Relaxed structures: MnPd

In MnPd, one Mn atom in 16 was replaced by Cr, Fe or Cu. All runs used one cell of 32 atoms, in which the atoms and the lattice relaxed.

MnPd (Pm-3m), spin-polarized, relaxed in r2SCAN:
{"group": "Pm-3m", "cell": {"a": 3.107}, "sites": [["Mn", "1a", 0, 0, 0], ["Pd", "1b", 0.5, 0.5, 0.5]]}

MnPd (Pm-3m), spin-polarized, relaxed in HSE12s:
{"group": "Pm-3m", "cell": {"a": 3.168}, "sites": [["Mn", "1a", 0, 0, 0], ["Pd", "1b", 0.5, 0.5, 0.5]]}

Cr substituting for Mn in MnPd (Pm-3m), 1 in 16, spin-polarized, relaxed in r2SCAN:
{"group": "Fm-3m", "cell": {"a": 12.431}, "sites": [["Cr", "4a", 0, 0, 0], ["Mn", "4b", 0, 0, 0.5], ["Mn", "8c", 0.25, 0.25, 0.25], ["Mn", "24d", 0, 0.25, 0.25], ["Mn", "24e", 0, 0, 0.2481], ["Pd", "32f", 0.1246, 0.1246, 0.3754], ["Pd", "32f", 0.1259, 0.1259, 0.1259]]}

Cr substituting for Mn in MnPd (Pm-3m), 1 in 16, spin-polarized, relaxed in PBEsol:
{"group": "Fm-3m", "cell": {"a": 12.206}, "sites": [["Cr", "4a", 0, 0, 0], ["Mn", "4b", 0, 0, 0.5], ["Mn", "8c", 0.25, 0.25, 0.25], ["Mn", "24d", 0, 0.25, 0.25], ["Mn", "24e", 0, 0, 0.248], ["Pd", "32f", 0.1246, 0.1246, 0.3754], ["Pd", "32f", 0.1258, 0.1258, 0.1258]]}

Cr substituting for Mn in MnPd (Pm-3m), 1 in 16, spin-polarized, relaxed in HSE06:
{"group": "Fm-3m", "cell": {"a": 12.586}, "sites": [["Cr", "4a", 0, 0, 0], ["Mn", "4b", 0, 0, 0.5], ["Mn", "8c", 0.25, 0.25, 0.25], ["Mn", "24d", 0, 0.25, 0.25], ["Mn", "24e", 0, 0, 0.2478], ["Pd", "32f", 0.1246, 0.1246, 0.3754], ["Pd", "32f", 0.1261, 0.1261, 0.1261]]}

Cr substituting for Mn in MnPd (Pm-3m), 1 in 16, spin-polarized, relaxed in HSE12s:
{"group": "Fm-3m", "cell": {"a": 12.669}, "sites": [["Cr", "4a", 0, 0, 0], ["Mn", "4b", 0, 0, 0.5], ["Mn", "8c", 0.25, 0.25, 0.25], ["Mn", "24d", 0, 0.25, 0.25], ["Mn", "24e", 0, 0, 0.2478], ["Pd", "32f", 0.1245, 0.1245, 0.3755], ["Pd", "32f", 0.1262, 0.1262, 0.1262]]}

Fe substituting for Mn in MnPd (Pm-3m), 1 in 16, spin-polarized, relaxed in r2SCAN:
{"group": "Fm-3m", "cell": {"a": 12.411}, "sites": [["Fe", "4a", 0, 0, 0], ["Mn", "4b", 0, 0, 0.5], ["Mn", "8c", 0.25, 0.25, 0.25], ["Mn", "24d", 0, 0.25, 0.25], ["Mn", "24e", 0, 0, 0.2504], ["Pd", "32f", 0.1237, 0.1237, 0.1237], ["Pd", "32f", 0.1253, 0.1253, 0.3747]]}

Fe substituting for Mn in MnPd (Pm-3m), 1 in 16, spin-polarized, relaxed in PBEsol:
{"group": "Fm-3m", "cell": {"a": 12.188}, "sites": [["Fe", "4a", 0, 0, 0], ["Mn", "4b", 0, 0, 0.5], ["Mn", "8c", 0.25, 0.25, 0.25], ["Mn", "24d", 0, 0.25, 0.25], ["Mn", "24e", 0, 0, 0.2503], ["Pd", "32f", 0.1242, 0.1242, 0.1242], ["Pd", "32f", 0.1252, 0.1252, 0.3748]]}

Fe substituting for Mn in MnPd (Pm-3m), 1 in 16, spin-polarized, relaxed in HSE06:
{"group": "Fm-3m", "cell": {"a": 12.565}, "sites": [["Fe", "4a", 0, 0, 0], ["Mn", "4b", 0, 0, 0.5], ["Mn", "8c", 0.25, 0.25, 0.25], ["Mn", "24d", 0, 0.25, 0.25], ["Mn", "24e", 0, 0, 0.2504], ["Pd", "32f", 0.1232, 0.1232, 0.1232], ["Pd", "32f", 0.1253, 0.1253, 0.3747]]}

Fe substituting for Mn in MnPd (Pm-3m), 1 in 16, spin-polarized, relaxed in HSE12s:
{"group": "Fm-3m", "cell": {"a": 12.649}, "sites": [["Fe", "4a", 0, 0, 0], ["Mn", "4b", 0, 0, 0.5], ["Mn", "8c", 0.25, 0.25, 0.25], ["Mn", "24d", 0, 0.25, 0.25], ["Mn", "24e", 0, 0, 0.2506], ["Pd", "32f", 0.1227, 0.1227, 0.1227], ["Pd", "32f", 0.1254, 0.1254, 0.3746]]}

Cu substituting for Mn in MnPd (Pm-3m), 1 in 16, spin-polarized, relaxed in r2SCAN:
{"group": "Fm-3m", "cell": {"a": 12.394}, "sites": [["Cu", "4a", 0, 0, 0], ["Mn", "4b", 0, 0, 0.5], ["Mn", "8c", 0.25, 0.25, 0.25], ["Mn", "24d", 0, 0.25, 0.25], ["Mn", "24e", 0, 0, 0.2493], ["Pd", "32f", 0.1236, 0.1236, 0.1236], ["Pd", "32f", 0.1249, 0.1249, 0.3751]]}

Cu substituting for Mn in MnPd (Pm-3m), 1 in 16, spin-polarized, relaxed in PBEsol:
{"group": "Fm-3m", "cell": {"a": 12.179}, "sites": [["Cu", "4a", 0, 0, 0], ["Mn", "4b", 0, 0, 0.5], ["Mn", "8c", 0.25, 0.25, 0.25], ["Mn", "24d", 0, 0.25, 0.25], ["Mn", "24e", 0, 0, 0.2503], ["Pd", "32f", 0.1237, 0.1237, 0.1237], ["Pd", "32f", 0.125, 0.125, 0.375]]}

Cu substituting for Mn in MnPd (Pm-3m), 1 in 16, spin-polarized, relaxed in HSE06:
{"group": "Fm-3m", "cell": {"a": 12.548}, "sites": [["Cu", "4a", 0, 0, 0], ["Mn", "4b", 0, 0, 0.5], ["Mn", "8c", 0.25, 0.25, 0.25], ["Mn", "24d", 0, 0.25, 0.25], ["Mn", "24e", 0, 0, 0.2487], ["Pd", "32f", 0.1238, 0.1238, 0.1238], ["Pd", "32f", 0.1248, 0.1248, 0.3752]]}

Cu substituting for Mn in MnPd (Pm-3m), 1 in 16, spin-polarized, relaxed in HSE12s:
{"group": "Fm-3m", "cell": {"a": 12.63}, "sites": [["Cu", "4a", 0, 0, 0], ["Mn", "4b", 0, 0, 0.5], ["Mn", "8c", 0.25, 0.25, 0.25], ["Mn", "24d", 0, 0.25, 0.25], ["Mn", "24e", 0, 0, 0.2483], ["Pd", "32f", 0.1238, 0.1238, 0.1238], ["Pd", "32f", 0.1247, 0.1247, 0.3753]]}
